Relaxed structures: RuCo3CuAl3

In RuCo3CuAl3, every Ru atom was replaced by Ag, W or Ir. Each began in the structure of RuCo3CuAl3, and the atoms and the lattice relaxed within its symmetry.

RuCo3CuAl3 (P4mm), spin-polarized, relaxed in PBEsol:
{"group": "P4mm", "cell": {"a": 2.984, "c": 10.858}, "sites": [["Al", "1a", 0, 0, 0.2245], ["Al", "1b", 0.5, 0.5, 0.3791], ["Al", "1b", 0.5, 0.5, 0.6366], ["Co", "1a", 0, 0, 0.7682], ["Co", "1b", 0.5, 0.5, 0.12], ["Co", "1b", 0.5, 0.5, 0.8768], ["Cu", "1a", 0, 0, 0.9939], ["Ru", "1a", 0, 0, 0.5008]]}

AgCo3CuAl3 (P4mm), spin-polarized, unstable to distortion according to a learned potential, relaxed in PBEsol:
{"group": "P4mm", "cell": {"a": 3.011, "c": 11.273}, "sites": [["Ag", "1a", 0, 0, 0.5049], ["Al", "1a", 0, 0, 0.2077], ["Al", "1b", 0.5, 0.5, 0.3581], ["Al", "1b", 0.5, 0.5, 0.6624], ["Co", "1a", 0, 0, 0.7734], ["Co", "1b", 0.5, 0.5, 0.1161], ["Co", "1b", 0.5, 0.5, 0.8849], ["Cu", "1a", 0, 0, 0.9925]]}

WCo3CuAl3 (P4mm), spin-polarized, unstable to distortion according to a learned potential, relaxed in PBEsol:
{"group": "P4mm", "cell": {"a": 2.932, "c": 11.657}, "sites": [["Al", "1a", 0, 0, 0.2093], ["Al", "1b", 0.5, 0.5, 0.358], ["Al", "1b", 0.5, 0.5, 0.6598], ["Co", "1a", 0, 0, 0.7771], ["Co", "1b", 0.5, 0.5, 0.1148], ["Co", "1b", 0.5, 0.5, 0.8831], ["Cu", "1a", 0, 0, 0.9935], ["W", "1a", 0, 0, 0.5044]]}

IrCo3CuAl3 (P4mm), spin-polarized, relaxed in PBEsol:
{"group": "P4mm", "cell": {"a": 2.97, "c": 11.018}, "sites": [["Al", "1a", 0, 0, 0.2181], ["Al", "1b", 0.5, 0.5, 0.372], ["Al", "1b", 0.5, 0.5, 0.6456], ["Co", "1a", 0, 0, 0.768], ["Co", "1b", 0.5, 0.5, 0.122], ["Co", "1b", 0.5, 0.5, 0.8798], ["Cu", "1a", 0, 0, 0.9935], ["Ir", "1a", 0, 0, 0.501]]}
